Computed properties of Cd2Cu5S7 (R3m)

Cd2Cu5S7 was modelled from Cd2Zn5S7 (R3m; itself made from ZnS by substitution) by replacing Zn by Cu.

How was it computed?
Structure relaxed by r2SCAN in the program VASP. Relaxed separately: PBEsol (VASP) and the machine-learned potential PET-OMat-S.

Computing times, on virtual CPUs of a shared Intel Xeon server
Method | k-points | One run
r2SCAN (VASP) | 10×10×10 | 15 min on 16 CPUs
PBEsol (VASP) | 10×10×10 | 4.3 min on 12 CPUs
PET-OMat-S | n/a | under 1 s on 1 CPU
One run is the wall time to compute the 14-atom cell from scratch, at fixed geometry with those k-points, plus any analysis of its bands, orbitals and charges, which differs between methods.

The formation energy's elemental references include the S8 molecule. The density of states is a broadened average over interpolated bands, and can be 20% or more from the value at the Fermi level itself.

Where are the atoms?
Trigonal, R3m (No. 160, hexagonal axes), with a = 3.740 Å, c = 66.909 Å
S 3a (0, 0, 0.0367), 3a (0, 0, 0.7477), 3a (0, 0, 0.4703), 3a (0, 0, 0.8481), 3a (0, 0, 0.5593), 3a (0, 0, 0.9367), 3a (0, 0, 0.3142)
Cu 3a (0, 0, 0.7140), 3a (0, 0, 0.8142), 3a (0, 0, 0.5256), 3a (0, 0, 0.9033), 3a (0, 0, 0.2807)
Cd 3a (0, 0, 0.9996), 3a (0, 0, 0.4329)

What is known of its stability?
At 0 K, PET-OMat-S finds no imaginary vibration in a supercell of 56 atoms.

What does the calculation predict?
Property | r2SCAN | PBEsol | PET-OMat-S
Formation energy (eV/atom) | −0.350 | −0.261 | −0.250
Volume per atom (Å³) | 19.30 | 18.81 | 19.75
Bulk modulus (GPa) | n/a | n/a | 70
Density of states within 0.4 eV of E_F (states/eV per atom) | 0.71 | 0.70 | n/a

It has no band gap in r2SCAN, and the states at the Fermi level are mainly Cu d and S p.